Relaxed structures: Ca3La3CdPb

In Ca3La3CdPb, every La atom was replaced by Li, In, Ce or Pt. Each began in the structure of Ca3La3CdPb, and the atoms and the lattice relaxed within its symmetry.

Ca3La3CdPb (R-3m), unstable to distortion according to a learned potential, relaxed in PBE (CP2K):
{"group": "R-3m", "cell": {"a": 7.194, "c": 18.371}, "sites": [["Ca", "9d", 0, 0.5, 0.5], ["Cd", "3a", 0, 0, 0], ["La", "9e", 0, 0.5, 0], ["Pb", "3b", 0, 0, 0.5]]}

Ca3Pt3CdPb (R-3m), unstable to distortion according to a learned potential, relaxed in r2SCAN (our DFT code) (doubtful: it relaxed to a cell whose proportions differ from the given one's by over 8%):
{"group": "R-3m", "cell": {"a": 7.685, "c": 11.424}, "sites": [["Ca", "9d", 0, 0.5, 0.5], ["Cd", "3a", 0, 0, 0], ["Pb", "3b", 0, 0, 0.5], ["Pt", "9e", 0, 0.5, 0]]}

Ca3Pt3CdPb (R-3m), unstable to distortion according to a learned potential, relaxed in PBE (SIESTA):
{"group": "R-3m", "cell": {"a": 7.245, "c": 12.49}, "sites": [["Ca", "9d", 0, 0.5, 0.5], ["Cd", "3a", 0, 0, 0], ["Pb", "3b", 0, 0, 0.5], ["Pt", "9e", 0, 0.5, 0]]}

Ca3In3CdPb (R-3m), held on the lattice of Ca3La3CdPb, relaxed in PBEsol (our DFT code):
{"group": "R-3m", "cell": {"a": 6.953, "c": 17.923}, "sites": [["Ca", "9d", 0, 0.5, 0.5], ["Cd", "3a", 0, 0, 0], ["In", "9e", 0, 0.5, 0], ["Pb", "3b", 0, 0, 0.5]]}
